Relaxed structures: ZrNbCN

In ZrNbCN, one Zr atom in 12 (site 3 of 3) was replaced by Hf, Ta or Pb. All runs used one cell of 48 atoms, in which the atoms and the lattice relaxed.

ZrNbCN (P3m1), relaxed in r2SCAN+rVV10:
{"group": "P3m1", "cell": {"a": 3.129, "c": 16.563}, "sites": [["C", "1a", 0, 0, 0.1643], ["C", "1a", 0, 0, 0.3384], ["C", "1a", 0, 0, 0.9898], ["N", "1a", 0, 0, 0.5094], ["N", "1a", 0, 0, 0.6689], ["N", "1a", 0, 0, 0.829], ["Nb", "1b", "1/3", "2/3", 0.751], ["Nb", "1c", "2/3", "1/3", 0.5854], ["Nb", "1c", "2/3", "1/3", 0.9182], ["Zr", "1b", "1/3", "2/3", 0.0808], ["Zr", "1b", "1/3", "2/3", 0.4167], ["Zr", "1c", "2/3", "1/3", 0.2482]]}

ZrNbCN (P3m1), relaxed in HISS:
{"group": "P3m1", "cell": {"a": 3.11, "c": 16.453}, "sites": [["C", "1a", 0, 0, 0.0104], ["C", "1a", 0, 0, 0.6612], ["C", "1a", 0, 0, 0.8356], ["N", "1a", 0, 0, 0.1705], ["N", "1a", 0, 0, 0.3313], ["N", "1a", 0, 0, 0.4908], ["Nb", "1b", "1/3", "2/3", 0.2489], ["Nb", "1c", "2/3", "1/3", 0.0817], ["Nb", "1c", "2/3", "1/3", 0.4147], ["Zr", "1b", "1/3", "2/3", 0.5831], ["Zr", "1b", "1/3", "2/3", 0.9196], ["Zr", "1c", "2/3", "1/3", 0.7523]]}

Hf substituting for Zr (site 3 of 3) in ZrNbCN (P3m1), 1 in 12, relaxed in r2SCAN:
{"group": "P3m1", "cell": {"a": 6.267, "c": 16.585}, "sites": [["C", "1b", "1/3", "2/3", 0.1643], ["C", "1b", "1/3", "2/3", 0.3384], ["C", "1b", "1/3", "2/3", 0.9898], ["C", "3d", 0.3319, 0.1659, 0.339], ["C", "3d", 0.3333, 0.1667, 0.9898], ["C", "3d", 0.3335, 0.1667, 0.1645], ["Hf", "1a", 0, 0, 0.4159], ["N", "1b", "1/3", "2/3", 0.5093], ["N", "1b", "1/3", "2/3", 0.6688], ["N", "1b", "1/3", "2/3", 0.829], ["N", "3d", 0.3303, 0.1652, 0.5089], ["N", "3d", 0.3333, 0.1667, 0.8289], ["N", "3d", 0.3336, 0.1668, 0.6686], ["Nb", "1a", 0, 0, 0.7509], ["Nb", "1c", "2/3", "1/3", 0.585], ["Nb", "1c", "2/3", "1/3", 0.9184], ["Nb", "3d", 0.1665, 0.333, 0.5852], ["Nb", "3d", 0.1667, 0.3334, 0.9184], ["Nb", "3d", 0.5, 0, 0.751], ["Zr", "1a", 0, 0, 0.0809], ["Zr", "1c", "2/3", "1/3", 0.2485], ["Zr", "3d", 0.0002, 0.5001, 0.4166], ["Zr", "3d", 0.1666, 0.3332, 0.2482], ["Zr", "3d", 0.5, 0.0001, 0.081]]}

Hf substituting for Zr (site 3 of 3) in ZrNbCN (P3m1), 1 in 12, relaxed in PBEsol:
{"group": "P3m1", "cell": {"a": 6.228, "c": 16.414}, "sites": [["C", "1b", "1/3", "2/3", 0.1642], ["C", "1b", "1/3", "2/3", 0.338], ["C", "1b", "1/3", "2/3", 0.9898], ["C", "3d", 0.3321, 0.1661, 0.3385], ["C", "3d", 0.3333, 0.1667, 0.9898], ["C", "3d", 0.3334, 0.1667, 0.1643], ["Hf", "1a", 0, 0, 0.4166], ["N", "1b", "1/3", "2/3", 0.51], ["N", "1b", "1/3", "2/3", 0.669], ["N", "1b", "1/3", "2/3", 0.8287], ["N", "3d", 0.3307, 0.1654, 0.5096], ["N", "3d", 0.3333, 0.1666, 0.8287], ["N", "3d", 0.3336, 0.1668, 0.6689], ["Nb", "1a", 0, 0, 0.7509], ["Nb", "1c", "2/3", "1/3", 0.5854], ["Nb", "1c", "2/3", "1/3", 0.9174], ["Nb", "3d", 0.1666, 0.3331, 0.5856], ["Nb", "3d", 0.1667, 0.3334, 0.9175], ["Nb", "3d", 0.5, 0.0001, 0.7509], ["Zr", "1a", 0, 0, 0.0806], ["Zr", "1c", "2/3", "1/3", 0.2489], ["Zr", "3d", 0.0002, 0.5001, 0.4173], ["Zr", "3d", 0.1666, 0.3332, 0.2486], ["Zr", "3d", 0.5, 0.0001, 0.0806]]}

Hf substituting for Zr (site 3 of 3) in ZrNbCN (P3m1), 1 in 12, relaxed in HSE06:
{"group": "P3m1", "cell": {"a": 6.234, "c": 16.477}, "sites": [["C", "1b", "1/3", "2/3", 0.1644], ["C", "1b", "1/3", "2/3", 0.3386], ["C", "1b", "1/3", "2/3", 0.9897], ["C", "3d", 0.3326, 0.1663, 0.339], ["C", "3d", 0.3333, 0.1667, 0.9897], ["C", "3d", 0.3334, 0.1667, 0.1645], ["Hf", "1a", 0, 0, 0.4166], ["N", "1b", "1/3", "2/3", 0.5094], ["N", "1b", "1/3", "2/3", 0.6688], ["N", "1b", "1/3", "2/3", 0.8292], ["N", "3d", 0.331, 0.1655, 0.5091], ["N", "3d", 0.3333, "1/6", 0.8292], ["N", "3d", 0.3335, 0.1668, 0.6687], ["Nb", "1a", 0, 0, 0.7511], ["Nb", "1c", "2/3", "1/3", 0.5851], ["Nb", "1c", "2/3", "1/3", 0.9183], ["Nb", "3d", 0.1666, 0.3331, 0.5853], ["Nb", "3d", 0.1667, 0.3334, 0.9183], ["Nb", "3d", 0.5, 0, 0.7511], ["Zr", "1a", 0, 0, 0.0805], ["Zr", "1c", "2/3", "1/3", 0.2481], ["Zr", "3d", 0.0002, 0.5001, 0.4169], ["Zr", "3d", 0.1666, 0.3332, 0.2478], ["Zr", "3d", 0.5, 0.0001, 0.0805]]}

Hf substituting for Zr (site 3 of 3) in ZrNbCN (P3m1), 1 in 12, relaxed in HISS:
{"group": "P3m1", "cell": {"a": 6.217, "c": 16.457}, "sites": [["C", "1b", "1/3", "2/3", 0.1645], ["C", "1b", "1/3", "2/3", 0.3388], ["C", "1b", "1/3", "2/3", 0.9897], ["C", "3d", 0.3325, 0.1663, 0.3392], ["C", "3d", 0.3333, 0.1666, 0.9897], ["C", "3d", 0.3334, 0.1667, 0.1646], ["Hf", "1a", 0, 0, 0.4165], ["N", "1b", "1/3", "2/3", 0.5091], ["N", "1b", "1/3", "2/3", 0.6687], ["N", "1b", "1/3", "2/3", 0.8295], ["N", "3d", 0.331, 0.1655, 0.5088], ["N", "3d", 0.3334, 0.1667, 0.8294], ["N", "3d", 0.3335, 0.1667, 0.6685], ["Nb", "1a", 0, 0, 0.751], ["Nb", "1c", "2/3", "1/3", 0.5851], ["Nb", "1c", "2/3", "1/3", 0.9184], ["Nb", "3d", 0.1665, 0.3331, 0.5853], ["Nb", "3d", 0.1667, 0.3334, 0.9184], ["Nb", "3d", 0.5, 0, 0.751], ["Zr", "1a", 0, 0, 0.0804], ["Zr", "1c", "2/3", "1/3", 0.248], ["Zr", "3d", 0.0001, 0.5001, 0.4169], ["Zr", "3d", 0.1666, 0.3332, 0.2477], ["Zr", "3d", 0.5, 0.0001, 0.0804]]}

Ta substituting for Zr (site 3 of 3) in ZrNbCN (P3m1), 1 in 12, relaxed in r2SCAN:
{"group": "P3m1", "cell": {"a": 6.254, "c": 16.582}, "sites": [["C", "1b", "1/3", "2/3", 0.1647], ["C", "1b", "1/3", "2/3", 0.3385], ["C", "1b", "1/3", "2/3", 0.9903], ["C", "3d", 0.3252, 0.1626, 0.3404], ["C", "3d", 0.3333, 0.1666, 0.9902], ["C", "3d", 0.3345, 0.1672, 0.1652], ["N", "1b", "1/3", "2/3", 0.5093], ["N", "1b", "1/3", "2/3", 0.6685], ["N", "1b", "1/3", "2/3", 0.829], ["N", "3d", 0.3242, 0.1621, 0.5076], ["N", "3d", 0.3332, 0.1666, 0.8288], ["N", "3d", 0.3341, 0.1671, 0.6679], ["Nb", "1a", 0, 0, 0.7506], ["Nb", "1c", "2/3", "1/3", 0.5844], ["Nb", "1c", "2/3", "1/3", 0.9185], ["Nb", "3d", 0.0001, 0.5001, 0.7508], ["Nb", "3d", 0.166, 0.3319, 0.5851], ["Nb", "3d", 0.1667, 0.3334, 0.9182], ["Ta", "1a", 0, 0, 0.4104], ["Zr", "1a", 0, 0, 0.0812], ["Zr", "1c", "2/3", "1/3", 0.2496], ["Zr", "3d", 0.0024, 0.5012, 0.4181], ["Zr", "3d", 0.1668, 0.3337, 0.2482], ["Zr", "3d", 0.5001, 0.0002, 0.0812]]}

Ta substituting for Zr (site 3 of 3) in ZrNbCN (P3m1), 1 in 12, relaxed in PBEsol:
{"group": "P3m1", "cell": {"a": 6.214, "c": 16.412}, "sites": [["C", "1b", "1/3", "2/3", 0.1646], ["C", "1b", "1/3", "2/3", 0.3381], ["C", "1b", "1/3", "2/3", 0.9902], ["C", "3d", 0.3258, 0.1629, 0.34], ["C", "3d", 0.3332, 0.1666, 0.99], ["C", "3d", 0.3345, 0.1672, 0.165], ["N", "1b", "1/3", "2/3", 0.51], ["N", "1b", "1/3", "2/3", 0.6687], ["N", "1b", "1/3", "2/3", 0.8288], ["N", "3d", 0.3243, 0.1621, 0.5082], ["N", "3d", 0.3332, 0.1666, 0.8285], ["N", "3d", 0.3344, 0.1672, 0.6681], ["Nb", "1a", 0, 0, 0.7504], ["Nb", "1c", "2/3", "1/3", 0.5846], ["Nb", "1c", "2/3", "1/3", 0.9175], ["Nb", "3d", 0.1661, 0.3323, 0.5855], ["Nb", "3d", 0.1667, 0.3335, 0.9173], ["Nb", "3d", 0.5, 0, 0.7507], ["Ta", "1a", 0, 0, 0.4118], ["Zr", "1a", 0, 0, 0.0808], ["Zr", "1c", "2/3", "1/3", 0.2501], ["Zr", "3d", 0.0022, 0.5011, 0.4187], ["Zr", "3d", 0.1667, 0.3335, 0.2485], ["Zr", "3d", 0.5001, 0.0002, 0.0809]]}

Ta substituting for Zr (site 3 of 3) in ZrNbCN (P3m1), 1 in 12, relaxed in HSE06:
{"group": "P3m1", "cell": {"a": 6.22, "c": 16.474}, "sites": [["C", "1b", "1/3", "2/3", 0.1648], ["C", "1b", "1/3", "2/3", 0.3387], ["C", "1b", "1/3", "2/3", 0.9902], ["C", "3d", 0.3256, 0.1628, 0.3405], ["C", "3d", 0.3334, 0.1667, 0.9901], ["C", "3d", 0.3343, 0.1672, 0.1652], ["N", "1b", "1/3", "2/3", 0.5094], ["N", "1b", "1/3", "2/3", 0.6686], ["N", "1b", "1/3", "2/3", 0.8292], ["N", "3d", 0.3244, 0.1622, 0.5077], ["N", "3d", 0.3332, 0.1666, 0.829], ["N", "3d", 0.3342, 0.1671, 0.6679], ["Nb", "1a", 0, 0, 0.7507], ["Nb", "1c", "2/3", "1/3", 0.5843], ["Nb", "1c", "2/3", "1/3", 0.9184], ["Nb", "3d", 0.0002, 0.5001, 0.7509], ["Nb", "3d", 0.1659, 0.3318, 0.5852], ["Nb", "3d", 0.1666, 0.3333, 0.9181], ["Ta", "1a", 0, 0, 0.4107], ["Zr", "1a", 0, 0, 0.0809], ["Zr", "1c", "2/3", "1/3", 0.2493], ["Zr", "3d", 0.0025, 0.5013, 0.4184], ["Zr", "3d", 0.1669, 0.3337, 0.2479], ["Zr", "3d", 0.5001, 0.0002, 0.0808]]}

Ta substituting for Zr (site 3 of 3) in ZrNbCN (P3m1), 1 in 12, relaxed in HISS:
{"group": "P3m1", "cell": {"a": 6.204, "c": 16.449}, "sites": [["C", "1b", "1/3", "2/3", 0.1647], ["C", "1b", "1/3", "2/3", 0.3388], ["C", "1b", "1/3", "2/3", 0.9901], ["C", "3d", 0.3253, 0.1627, 0.3407], ["C", "3d", 0.3335, 0.1668, 0.99], ["C", "3d", 0.3342, 0.1671, 0.1653], ["N", "1b", "1/3", "2/3", 0.5092], ["N", "1b", "1/3", "2/3", 0.6684], ["N", "1b", "1/3", "2/3", 0.8294], ["N", "3d", 0.3243, 0.1621, 0.5074], ["N", "3d", 0.3332, 0.1666, 0.8292], ["N", "3d", 0.334, 0.167, 0.6678], ["Nb", "1a", 0, 0, 0.7506], ["Nb", "1c", "2/3", "1/3", 0.5843], ["Nb", "1c", "2/3", "1/3", 0.9185], ["Nb", "3d", 0.0003, 0.5001, 0.7508], ["Nb", "3d", 0.1658, 0.3316, 0.5851], ["Nb", "3d", 0.1666, 0.3332, 0.9183], ["Ta", "1a", 0, 0, 0.4105], ["Zr", "1a", 0, 0, 0.081], ["Zr", "1c", "2/3", "1/3", 0.2492], ["Zr", "3d", 0.0026, 0.5013, 0.4184], ["Zr", "3d", 0.1669, 0.3338, 0.2479], ["Zr", "3d", 0.5001, 0.0002, 0.0808]]}

Pb substituting for Zr (site 3 of 3) in ZrNbCN (P3m1), 1 in 12, relaxed in r2SCAN:
{"group": "P3m1", "cell": {"a": 6.276, "c": 16.743}, "sites": [["C", "1b", "1/3", "2/3", 0.1628], ["C", "1b", "1/3", "2/3", 0.3387], ["C", "1b", "1/3", "2/3", 0.989], ["C", "3d", 0.3325, 0.1662, 0.1618], ["C", "3d", 0.333, 0.1665, 0.9888], ["C", "3d", 0.3524, 0.1762, 0.3328], ["N", "1b", "1/3", "2/3", 0.5104], ["N", "1b", "1/3", "2/3", 0.6706], ["N", "1b", "1/3", "2/3", 0.8294], ["N", "3d", 0.3295, 0.1648, 0.6722], ["N", "3d", 0.3341, 0.1671, 0.8297], ["N", "3d", 0.3525, 0.1763, 0.5162], ["Nb", "1a", 0, 0, 0.7527], ["Nb", "1c", "2/3", "1/3", 0.5916], ["Nb", "1c", "2/3", "1/3", 0.9179], ["Nb", "3d", 0.001, 0.5005, 0.7523], ["Nb", "3d", 0.1665, 0.333, 0.918], ["Nb", "3d", 0.1666, 0.3332, 0.5877], ["Pb", "1a", 0, 0, 0.406], ["Zr", "1a", 0, 0, 0.0793], ["Zr", "1c", "2/3", "1/3", 0.2435], ["Zr", "3d", 0.1676, 0.3352, 0.2456], ["Zr", "3d", 0.5001, 0.0001, 0.0789], ["Zr", "3d", 0.5012, 0.0024, 0.4187]]}

Pb substituting for Zr (site 3 of 3) in ZrNbCN (P3m1), 1 in 12, relaxed in PBEsol:
{"group": "P3m1", "cell": {"a": 6.234, "c": 16.584}, "sites": [["C", "1b", "1/3", "2/3", 0.1622], ["C", "1b", "1/3", "2/3", 0.3383], ["C", "1b", "1/3", "2/3", 0.9889], ["C", "3d", 0.3324, 0.1662, 0.1616], ["C", "3d", 0.333, 0.1665, 0.9888], ["C", "3d", 0.3524, 0.1762, 0.3327], ["N", "1b", "1/3", "2/3", 0.5111], ["N", "1b", "1/3", "2/3", 0.6707], ["N", "1b", "1/3", "2/3", 0.8291], ["N", "3d", 0.3291, 0.1645, 0.6724], ["N", "3d", 0.3342, 0.1671, 0.8295], ["N", "3d", 0.3503, 0.1752, 0.5167], ["Nb", "1a", 0, 0, 0.7528], ["Nb", "1c", "2/3", "1/3", 0.5925], ["Nb", "1c", "2/3", "1/3", 0.9171], ["Nb", "3d", 0.0008, 0.5004, 0.7522], ["Nb", "3d", 0.1666, 0.3332, 0.9172], ["Nb", "3d", 0.1667, 0.3334, 0.5882], ["Pb", "1a", 0, 0, 0.4063], ["Zr", "1a", 0, 0, 0.0789], ["Zr", "1c", "2/3", "1/3", 0.2434], ["Zr", "3d", 0.1677, 0.3355, 0.2458], ["Zr", "3d", 0.5001, 0.0002, 0.0787], ["Zr", "3d", 0.5013, 0.0026, 0.4191]]}

Pb substituting for Zr (site 3 of 3) in ZrNbCN (P3m1), 1 in 12, relaxed in r2SCAN+rVV10:
{"group": "P3m1", "cell": {"a": 6.263, "c": 16.712}, "sites": [["C", "1b", "1/3", "2/3", 0.1628], ["C", "1b", "1/3", "2/3", 0.3387], ["C", "1b", "1/3", "2/3", 0.989], ["C", "3d", 0.3325, 0.1663, 0.1618], ["C", "3d", 0.333, 0.1665, 0.9888], ["C", "3d", 0.3523, 0.1762, 0.3329], ["N", "1b", "1/3", "2/3", 0.5104], ["N", "1b", "1/3", "2/3", 0.6706], ["N", "1b", "1/3", "2/3", 0.8294], ["N", "3d", 0.3295, 0.1648, 0.6721], ["N", "3d", 0.3341, 0.1671, 0.8297], ["N", "3d", 0.3519, 0.176, 0.5161], ["Nb", "1a", 0, 0, 0.7527], ["Nb", "1c", "2/3", "1/3", 0.5917], ["Nb", "1c", "2/3", "1/3", 0.9178], ["Nb", "3d", 0.001, 0.5005, 0.7522], ["Nb", "3d", 0.1665, 0.3331, 0.9179], ["Nb", "3d", 0.1666, 0.3332, 0.5877], ["Pb", "1a", 0, 0, 0.406], ["Zr", "1a", 0, 0, 0.0792], ["Zr", "1c", "2/3", "1/3", 0.2436], ["Zr", "3d", 0.1676, 0.3352, 0.2457], ["Zr", "3d", 0.5001, 0.0001, 0.0788], ["Zr", "3d", 0.5012, 0.0024, 0.4189]]}

Pb substituting for Zr (site 3 of 3) in ZrNbCN (P3m1), 1 in 12, relaxed in HSE06:
{"group": "P3m1", "cell": {"a": 6.241, "c": 16.627}, "sites": [["C", "1b", "1/3", "2/3", 0.1629], ["C", "1b", "1/3", "2/3", 0.3386], ["C", "1b", "1/3", "2/3", 0.989], ["C", "3d", 0.3327, 0.1663, 0.1618], ["C", "3d", 0.333, 0.1665, 0.9886], ["C", "3d", 0.3526, 0.1763, 0.3334], ["N", "1b", "1/3", "2/3", 0.5103], ["N", "1b", "1/3", "2/3", 0.6706], ["N", "1b", "1/3", "2/3", 0.8296], ["N", "3d", 0.3296, 0.1648, 0.672], ["N", "3d", 0.3342, 0.1671, 0.8298], ["N", "3d", 0.3515, 0.1757, 0.5161], ["Nb", "1a", 0, 0, 0.7526], ["Nb", "1c", "2/3", "1/3", 0.5917], ["Nb", "1c", "2/3", "1/3", 0.9178], ["Nb", "3d", 0.0015, 0.5007, 0.7523], ["Nb", "3d", 0.1664, 0.3329, 0.5876], ["Nb", "3d", 0.1665, 0.333, 0.9178], ["Pb", "1a", 0, 0, 0.4049], ["Zr", "1a", 0, 0, 0.079], ["Zr", "1c", "2/3", "1/3", 0.2435], ["Zr", "3d", 0.1676, 0.3352, 0.2455], ["Zr", "3d", 0.5001, 0.0001, 0.0785], ["Zr", "3d", 0.5009, 0.0018, 0.4197]]}

Pb substituting for Zr (site 3 of 3) in ZrNbCN (P3m1), 1 in 12, relaxed in HISS:
{"group": "P3m1", "cell": {"a": 6.224, "c": 16.602}, "sites": [["C", "1b", "1/3", "2/3", 0.1632], ["C", "1b", "1/3", "2/3", 0.3388], ["C", "1b", "1/3", "2/3", 0.9891], ["C", "3d", 0.3328, 0.1664, 0.1621], ["C", "3d", 0.3331, 0.1665, 0.9886], ["C", "3d", 0.3527, 0.1763, 0.3339], ["N", "1b", "1/3", "2/3", 0.5098], ["N", "1b", "1/3", "2/3", 0.6707], ["N", "1b", "1/3", "2/3", 0.8299], ["N", "3d", 0.3301, 0.165, 0.6719], ["N", "3d", 0.3341, 0.1671, 0.8301], ["N", "3d", 0.3518, 0.1759, 0.5157], ["Nb", "1a", 0, 0, 0.7525], ["Nb", "1c", "2/3", "1/3", 0.5915], ["Nb", "1c", "2/3", "1/3", 0.9179], ["Nb", "3d", 0.002, 0.501, 0.7523], ["Nb", "3d", 0.1661, 0.3322, 0.5873], ["Nb", "3d", 0.1665, 0.3329, 0.918], ["Pb", "1a", 0, 0, 0.4029], ["Zr", "1a", 0, 0, 0.079], ["Zr", "1c", "2/3", "1/3", 0.2436], ["Zr", "3d", 0.1676, 0.3352, 0.2454], ["Zr", "3d", 0.5001, 0.0001, 0.0783], ["Zr", "3d", 0.5006, 0.0013, 0.4202]]}
